Tetragonal CoPt3Ni2 from first principles

The starting structure is that of NiPt (P4/mmm), with 1/3 of the Ni replaced by Co in one ordered arrangement.

The geometry is from PBEsol (VASP, 450 eV cutoff) under symmetry constraints. Values from the machine-learned potential PET-OMat-S follow a separate relaxation.

Computing times, on virtual CPUs of a shared server
Method | k-points | One run
PBEsol (VASP) | 14×14×4 | 3 min on 2 CPUs
PET-OMat-S | n/a | under 1 s on 1 CPU
One run is the wall time to compute the 6-atom cell from scratch, at fixed geometry with those k-points, plus any analysis of its bands, orbitals and charges, which differs between methods.

The density of states is a broadened average over interpolated bands, and can be 20% or more from the value at the Fermi level itself. Bulk CoPt3Ni2 was computed with parallel spins. At its relaxed geometry under PBEsol, the lower of two antiparallel starts ends within 15 meV per magnetic atom, so the true order is left open.

The crystal is tetragonal (P4/mmm). Its primitive cell in extended XYZ format, in Å:
6
Lattice="2.6689 0 0 0 2.6689 0 0 0 10.8347" pbc="T T T"
Co 1.334 1.334 5.417
Ni 1.334 1.334 1.795
Ni 1.334 1.334 9.04
Pt 0 0 0
Pt 0 0 3.617
Pt 0 0 7.218

At 0 K, PBEsol finds no imaginary vibration at the zone centre.

Property | PBEsol | PET-OMat-S
Formation energy (eV/atom) | −0.091 | −0.101
Spin moment per atom (μB) | 0.70 | n/a
Volume per atom (Å³) | 12.86 | 13.36
Bulk modulus (GPa) | 252 | 195
Density of states at E_F (states/eV per atom) | 1.35 | n/a
Shear modulus (GPa) | 112 | 89
Debye temperature from elasticity (K) | 371 | 332
Highest phonon at Γ (cm⁻¹) | 252 | 234

It has no band gap in PBEsol, and the states at the Fermi level are mainly Ni d and Pt d. The force field EAM disagrees on the shear modulus, giving 60 GPa.